NiZr2O5 (Cmcm)

The starting structure is that of MgTi2O5 (Cmcm), with Mg replaced by Ni, and Ti replaced by Zr.

Method
VASP relaxed the atoms and the lattice in PBE+U, with PBE PAW potentials (O, Ni_pv, Zr_sv), a 520 eV cutoff, Gaussian smearing of 0.05 eV, U = 6.2 eV on Ni d and 6×6×2 k-points along the computed cell's own vectors. r2SCAN was run once at that geometry, with no U, from the same starting spins. The spins are collinear and spin–orbit coupling is left out, so no moment has an orbital part. An atom's moment is the part within a sphere round it, so the atoms' moments needn't add up to the cell's. In a test, such moments on V to Ni lay typically 0.2 to 0.4 μB from measured ordered moments. In a test, a search of spin orders like the one below ended with antiparallel spins for three in four known antiferromagnets, and with parallel ones for seven in eight ferromagnets.

Computing times, on virtual CPUs of a shared Intel Xeon server
Method | k-points | Work | Runs | Total CPU time
PBE+U (VASP) | 6×6×2 | 1 cell of 16 atoms, relaxed | 4 | 71 min
r2SCAN (VASP) | 6×6×2 | 1 cell of 16 atoms, fixed geometry | 1 | 52 min
A total includes any relaxation, mostly from another method's geometry, and further runs for band edges, spin states, other properties or references, whose cells and meshes can differ.

The PBE+U formation energy is against the pure elements, each relaxed by the same method but with no U on Ni. It includes the fitted corrections of Wang et al. (2021) that the Materials Project uses: −0.687 eV for each O and −2.541 eV for each Ni. In a test on known compounds, such values lay typically 0.05 eV per atom from measured enthalpies, and over 0.18 in one case of ten. It doesn't show whether the crystal is stable against other compounds.

Structure
The crystal is orthorhombic (Cmcm). Its 16-atom cell in POSCAR format:
NiZr2O5
1.0
2.0181 -5.1688 0
2.0181 5.1688 0
0 0 10.4708
O Ni Zr
10 2 4
Direct
0.6927 0.3073 0.5683
0.3073 0.6927 0.4317
0.3073 0.6927 0.0683
0.6927 0.3073 0.9317
0.9513 0.0487 0.6138
0.0487 0.9513 0.3862
0.2346 0.7654 0.75
0.7654 0.2346 0.25
0.9513 0.0487 0.8862
0.0487 0.9513 0.1138
0.8148 0.1852 0.75
0.1852 0.8148 0.25
0.1382 0.8618 0.5697
0.8618 0.1382 0.4303
0.1382 0.8618 0.9303
0.8618 0.1382 0.0697

Spin moments in μB, in the same order of atoms:
PBE+U: 0.02 −0.02 −0.02 0.02 0.02 −0.02 0.04 −0.04 0.02 −0.02 1.80 −1.80 0.01 −0.01 0.01 −0.01
r2SCAN: 0.04 −0.04 −0.04 0.04 0.04 −0.04 0.07 −0.07 0.04 −0.04 1.69 −1.69 0.01 −0.01 0.01 −0.01

Results
Property | Method and value
Net spin moment of the 16-atom cell | PBE+U gives 0.00 μB, r2SCAN gives 0.00 μB
Formation energy | PBE+U gives −3.181 eV/atom
Volume | PBE+U gives 13.65 Å³ per atom

In PBE+U the state given has antiparallel spins that cancel, and a gap at the computed k-points. Its spins started with sizes of 3 μB on Ni. The crystal was first relaxed from a start with parallel spins, and one other pattern of signs was then tried at that geometry. That lay 1 meV per atom of Ni below the first state, so it was relaxed in its turn and is the one given. The first had parallel spins, with a net moment of 4.00 μB for this cell. So small a difference leaves the true order open. The relaxation kept the symmetry of the atoms and their starting spins. Any distortions of under 0.02 Å were then averaged out.